Relaxed structures: SrAl2ZrO6

Biaxial strain was applied to SrAl2ZrO6 in the (001) plane. Positive strain is tensile. Indices refer to the conventional cell of the ordered crystal (Imm2). The atoms and the rest of the lattice relaxed, so that the only stress is the imposed one.

SrAl2ZrO6 (Imm2), -0.8% biaxial strain in the (001) plane, relaxed in PBE (VASP):
{"group": "Imm2", "cell": {"a": 5.323, "b": 7.458, "c": 5.292}, "sites": [["Al", "4d", 0, 0.2437, 0.4998], ["O", "2a", 0, 0, 0.4357], ["O", "2b", 0, 0.5, 0.6351], ["O", "8e", 0.227, 0.3043, 0.2249], ["Sr", "2a", 0, 0, 0.9961], ["Zr", "2b", 0, 0.5, 0.0338]]}

SrAl2ZrO6 (Imm2), +0.8% biaxial strain in the (001) plane, relaxed in PBE (VASP):
{"group": "Imm2", "cell": {"a": 5.408, "b": 7.578, "c": 5.246}, "sites": [["Al", "4d", 0, 0.2415, 0.5012], ["O", "2a", 0, 0, 0.5629], ["O", "2b", 0, 0.5, 0.3609], ["O", "8e", 0.2256, 0.3051, 0.7758], ["Sr", "2a", 0, 0, 0.0071], ["Zr", "2b", 0, 0.5, 0.9635]]}

SrAl2ZrO6 (Imm2), +1.6% biaxial strain in the (001) plane, relaxed in PBE (VASP):
{"group": "Imm2", "cell": {"a": 5.451, "b": 7.638, "c": 5.224}, "sites": [["Al", "4d", 0, 0.2404, 0.5019], ["O", "2a", 0, 0, 0.5622], ["O", "2b", 0, 0.5, 0.3588], ["O", "8e", 0.225, 0.3056, 0.7761], ["Sr", "2a", 0, 0, 0.0087], ["Zr", "2b", 0, 0.5, 0.962]]}

SrAl2ZrO6 (Imm2), +1.6% biaxial strain in the (001) plane, other dimensions held, relaxed in PBE (VASP):
{"group": "Imm2", "cell": {"a": 5.451, "b": 7.638, "c": 5.269}, "sites": [["Al", "4d", 0, 0.2403, 0.5018], ["O", "2a", 0, 0, 0.5636], ["O", "2b", 0, 0.5, 0.3575], ["O", "8e", 0.2251, 0.306, 0.7763], ["Sr", "2a", 0, 0, 0.0079], ["Zr", "2b", 0, 0.5, 0.9621]]}
